Relaxed structures: Ge4RuP4

Biaxial strain was applied to Ge4RuP4 in the (001) plane. Positive strain is tensile. Indices refer to the conventional cell of the ordered crystal (P1). The atoms and the rest of the lattice relaxed, so that the only stress is the imposed one.

Ge4RuP4 (P1), relaxed in vdW-DF3-opt2 (Quantum ESPRESSO):
9
Lattice="1.6727 -4.8009 -0.0001 5.7861 -0.0018 0.001 0.4767 -2.3015 5.8933" pbc="T T T"
P 3.373 -3.308 0.684
Ge 5.643 -3.722 1.318
P 0.427 -1.445 1.82
Ge 2.525 -2.126 2.523
P 5.173 -4.952 3.315
Ge 7.301 -5.614 4.043
P 2.122 -3.335 4.501
Ge 4.361 -3.726 5.2
Ru 7.926 -7.102 5.892

Ge4RuP4 (P1), -3% biaxial strain in the (001) plane, relaxed in HSE06 (our DFT code):
9
Lattice="1.6147 -4.641 -0.0178 5.5921 0.0005 0.0224 0.4831 -2.1942 5.9851" pbc="T T T"
P 3.252 -3.188 0.708
Ge 5.46 -3.591 1.353
P 0.409 -1.375 1.864
Ge 2.46 -2.051 2.566
P 4.999 -4.752 3.362
Ge 7.078 -5.42 4.101
P 2.068 -3.194 4.553
Ge 4.238 -3.58 5.275
Ru 6.071 -2.198 6.003

Ge4RuP4 (P1), -3% biaxial strain in the (001) plane, relaxed in PBEsol (our DFT code):
9
Lattice="1.6113 -4.6328 -0.0228 5.5781 -0.0003 0.0254 0.4854 -2.1827 5.9862" pbc="T T T"
P 3.246 -3.196 0.696
Ge 5.452 -3.587 1.352
P 0.407 -1.365 1.856
Ge 2.466 -2.05 2.563
P 4.979 -4.731 3.365
Ge 7.064 -5.41 4.099
P 2.056 -3.179 4.562
Ge 4.227 -3.556 5.281
Ru 0.488 -2.189 5.984

Ge4RuP4 (P1), -3% biaxial strain in the (001) plane, relaxed in r2SCAN (our DFT code):
9
Lattice="1.6216 -4.6545 -0.0189 5.6092 -0.002 0.0227 0.4858 -2.1991 5.9965" pbc="T T T"
P 3.263 -3.196 0.71
Ge 5.473 -3.604 1.356
P 0.417 -1.383 1.868
Ge 2.47 -2.056 2.574
P 5.016 -4.767 3.367
Ge 7.097 -5.434 4.104
P 2.08 -3.204 4.564
Ge 4.253 -3.593 5.281
Ru 6.091 -2.204 6.015

Ge4RuP4 (P1), -3% biaxial strain in the (001) plane, relaxed in vdW-DF3-opt2 (Quantum ESPRESSO):
9
Lattice="1.6227 -4.6566 -0.0212 5.6127 -0.002 0.0255 0.4891 -2.1961 6.0101" pbc="T T T"
P 3.271 -3.206 0.704
Ge 5.484 -3.608 1.359
P 0.417 -1.379 1.869
Ge 2.482 -2.059 2.576
P 5.013 -4.76 3.379
Ge 7.102 -5.44 4.115
P 2.076 -3.202 4.576
Ge 4.254 -3.579 5.301
Ru 6.096 -2.201 6.031

Ge4RuP4 (P1), -1.5% biaxial strain in the (001) plane, relaxed in HSE06 (our DFT code):
9
Lattice="1.6396 -4.7128 -0.0078 5.6786 0.0005 0.0114 0.4777 -2.2462 5.9282" pbc="T T T"
P 3.303 -3.238 0.698
Ge 5.538 -3.647 1.334
P 0.415 -1.409 1.841
Ge 2.481 -2.084 2.54
P 5.079 -4.848 3.331
Ge 7.177 -5.506 4.066
P 2.093 -3.261 4.516
Ge 4.292 -3.653 5.225
Ru 6.149 -2.247 5.937

Ge4RuP4 (P1), -1.5% biaxial strain in the (001) plane, relaxed in PBEsol (our DFT code):
9
Lattice="1.6362 -4.7044 -0.0106 5.6644 -0.0003 0.0136 0.4792 -2.2377 5.9236" pbc="T T T"
P 3.297 -3.248 0.686
Ge 5.53 -3.644 1.331
P 0.412 -1.399 1.83
Ge 2.486 -2.084 2.535
P 5.059 -4.829 3.332
Ge 7.163 -5.497 4.063
P 2.08 -3.247 4.522
Ge 4.28 -3.631 5.228
Ru 0.481 -2.241 5.923

Ge4RuP4 (P1), -1.5% biaxial strain in the (001) plane, relaxed in r2SCAN (our DFT code):
9
Lattice="1.6467 -4.7266 -0.009 5.6959 -0.002 0.0113 0.4801 -2.251 5.9396" pbc="T T T"
P 3.314 -3.246 0.7
Ge 5.552 -3.661 1.337
P 0.423 -1.416 1.844
Ge 2.491 -2.089 2.547
P 5.095 -4.863 3.336
Ge 7.196 -5.521 4.069
P 2.103 -3.27 4.526
Ge 4.307 -3.665 5.231
Ru 6.169 -2.253 5.949

Ge4RuP4 (P1), -1.5% biaxial strain in the (001) plane, relaxed in vdW-DF3-opt2 (Quantum ESPRESSO):
9
Lattice="1.6478 -4.7286 -0.0104 5.6994 -0.002 0.014 0.4832 -2.2494 5.9495" pbc="T T T"
P 3.322 -3.258 0.693
Ge 5.563 -3.665 1.339
P 0.422 -1.413 1.844
Ge 2.503 -2.092 2.548
P 5.094 -4.857 3.347
Ge 7.202 -5.527 4.079
P 2.1 -3.269 4.537
Ge 4.308 -3.652 5.249
Ru 6.175 -2.252 5.96

Ge4RuP4 (P1), +1.5% biaxial strain in the (001) plane, relaxed in HSE06 (our DFT code):
9
Lattice="1.6896 -4.8563 0.01 5.8515 0.0006 -0.014 0.4661 -2.3458 5.8258" pbc="T T T"
P 3.406 -3.334 0.682
Ge 5.698 -3.76 1.295
P 0.427 -1.472 1.798
Ge 2.524 -2.151 2.494
P 5.235 -5.035 3.27
Ge 7.374 -5.678 3.997
P 2.139 -3.39 4.448
Ge 4.401 -3.798 5.132
Ru 7.995 -7.197 5.821

Ge4RuP4 (P1), +1.5% biaxial strain in the (001) plane, relaxed in PBEsol (our DFT code):
9
Lattice="1.6861 -4.8477 0.0109 5.8369 -0.0003 -0.0145 0.4647 -2.3428 5.81" pbc="T T T"
Ru 1.685 -4.846 0.012
P 3.397 -3.348 0.666
Ge 5.691 -3.758 1.286
P 0.423 -1.463 1.782
Ge 2.527 -2.154 2.484
P 5.215 -5.02 3.266
Ge 7.358 -5.671 3.989
P 2.121 -3.379 4.45
Ge 4.385 -3.78 5.128

Ge4RuP4 (P1), +1.5% biaxial strain in the (001) plane, relaxed in r2SCAN (our DFT code):
9
Lattice="1.6969 -4.8705 0.0087 5.8694 -0.002 -0.0133 0.4692 -2.3506 5.8382" pbc="T T T"
Ru 7.555 -4.867 -0.005
P 3.417 -3.344 0.685
Ge 5.714 -3.774 1.298
P 0.434 -1.477 1.801
Ge 2.535 -2.155 2.501
P 5.253 -5.051 3.277
Ge 7.396 -5.695 4.001
P 2.149 -3.399 4.457
Ge 4.415 -3.811 5.141

Ge4RuP4 (P1), +1.5% biaxial strain in the (001) plane, relaxed in vdW-DF3-opt2 (Quantum ESPRESSO):
9
Lattice="1.698 -4.8726 0.0096 5.873 -0.0021 -0.0131 0.4698 -2.3526 5.8407" pbc="T T T"
P 3.423 -3.358 0.675
Ge 5.725 -3.779 1.296
P 0.433 -1.476 1.798
Ge 2.546 -2.16 2.499
P 5.251 -5.046 3.283
Ge 7.4 -5.702 4.008
P 2.143 -3.4 4.467
Ge 4.414 -3.8 5.152
Ru 8.029 -7.222 5.836

Ge4RuP4 (P1), +3% biaxial strain in the (001) plane, relaxed in HSE06 (our DFT code):
9
Lattice="1.7145 -4.9281 0.0177 5.938 0.0006 -0.0274 0.4596 -2.394 5.7784" pbc="T T T"
Ru 7.638 -4.92 -0.01
P 3.457 -3.381 0.674
Ge 5.78 -3.816 1.274
P 0.433 -1.501 1.778
Ge 2.546 -2.184 2.472
P 5.312 -5.127 3.24
Ge 7.473 -5.764 3.962
P 2.161 -3.454 4.416
Ge 4.454 -3.871 5.088

Ge4RuP4 (P1), +3% biaxial strain in the (001) plane, relaxed in PBEsol (our DFT code):
9
Lattice="1.711 -4.9194 0.0211 5.9232 -0.0002 -0.0303 0.456 -2.3948 5.757" pbc="T T T"
Ru 1.711 -4.914 0.023
P 3.447 -3.397 0.657
Ge 5.772 -3.816 1.263
P 0.428 -1.492 1.759
Ge 2.547 -2.189 2.46
P 5.292 -5.114 3.233
Ge 7.454 -5.758 3.952
P 2.139 -3.444 4.417
Ge 4.436 -3.855 5.08

Ge4RuP4 (P1), +3% biaxial strain in the (001) plane, relaxed in r2SCAN (our DFT code):
9
Lattice="1.722 -4.9425 0.0159 5.9561 -0.002 -0.0259 0.4636 -2.3982 5.7906" pbc="T T T"
Ru 7.665 -4.936 -0.009
P 3.468 -3.391 0.677
Ge 5.797 -3.83 1.278
P 0.44 -1.505 1.781
Ge 2.558 -2.188 2.479
P 5.331 -5.142 3.248
Ge 7.495 -5.781 3.967
P 2.17 -3.462 4.425
Ge 4.469 -3.883 5.097

Ge4RuP4 (P1), +3% biaxial strain in the (001) plane, relaxed in vdW-DF3-opt2 (Quantum ESPRESSO):
9
Lattice="1.723 -4.9447 0.0191 5.9598 -0.002 -0.0279 0.462 -2.4036 5.7902" pbc="T T T"
P 3.474 -3.406 0.666
Ge 5.807 -3.837 1.274
P 0.438 -1.505 1.776
Ge 2.567 -2.195 2.476
P 5.328 -5.141 3.252
Ge 7.498 -5.789 3.973
P 2.162 -3.464 4.434
Ge 4.466 -3.875 5.106
Ru 8.133 -7.343 5.781

Ge4RuP4 (P1), +3% biaxial strain in the (001) plane, other dimensions held, relaxed in HSE06 (our DFT code):
9
Lattice="1.7145 -4.9281 0.0009 5.938 0.0006 -0.0016 0.4856 -2.3648 5.8749" pbc="T T T"
P 3.453 -3.374 0.694
Ge 5.786 -3.809 1.308
P 0.438 -1.49 1.812
Ge 2.556 -2.17 2.518
P 5.328 -5.111 3.298
Ge 7.492 -5.749 4.034
P 2.183 -3.431 4.485
Ge 4.482 -3.848 5.174
Ru 8.124 -7.285 5.873

Ge4RuP4 (P1), +3% biaxial strain in the (001) plane, other dimensions held, relaxed in PBEsol (our DFT code):
9
Lattice="1.711 -4.9194 0.0004 5.9231 -0.0003 0.0005 0.4868 -2.3592 5.8651" pbc="T T T"
Ru 1.712 -4.915 0.001
P 3.442 -3.391 0.678
Ge 5.779 -3.809 1.3
P 0.432 -1.478 1.796
Ge 2.557 -2.171 2.511
P 5.31 -5.094 3.298
Ge 7.479 -5.739 4.033
P 2.165 -3.415 4.495
Ge 4.472 -3.827 5.176

Ge4RuP4 (P1), +3% biaxial strain in the (001) plane, other dimensions held, relaxed in r2SCAN (our DFT code):
9
Lattice="1.7219 -4.9425 -0.0001 5.9561 -0.0021 -0.0004 0.4893 -2.37 5.8875" pbc="T T T"
P 3.464 -3.385 0.696
Ge 5.803 -3.824 1.312
P 0.445 -1.494 1.815
Ge 2.568 -2.174 2.525
P 5.346 -5.126 3.306
Ge 7.515 -5.766 4.04
P 2.192 -3.439 4.495
Ge 4.498 -3.861 5.183
Ru 8.155 -7.307 5.886

Ge4RuP4 (P1), +3% biaxial strain in the (001) plane, other dimensions held, relaxed in vdW-DF3-opt2 (Quantum ESPRESSO):
9
Lattice="1.723 -4.9447 0.0001 5.9598 -0.0021 0.0014 0.4915 -2.3706 5.8935" pbc="T T T"
P 3.47 -3.4 0.687
Ge 5.814 -3.83 1.31
P 0.443 -1.491 1.812
Ge 2.577 -2.179 2.524
P 5.346 -5.122 3.314
Ge 7.521 -5.772 4.051
P 2.187 -3.437 4.509
Ge 4.5 -3.848 5.198
Ru 8.163 -7.31 5.893
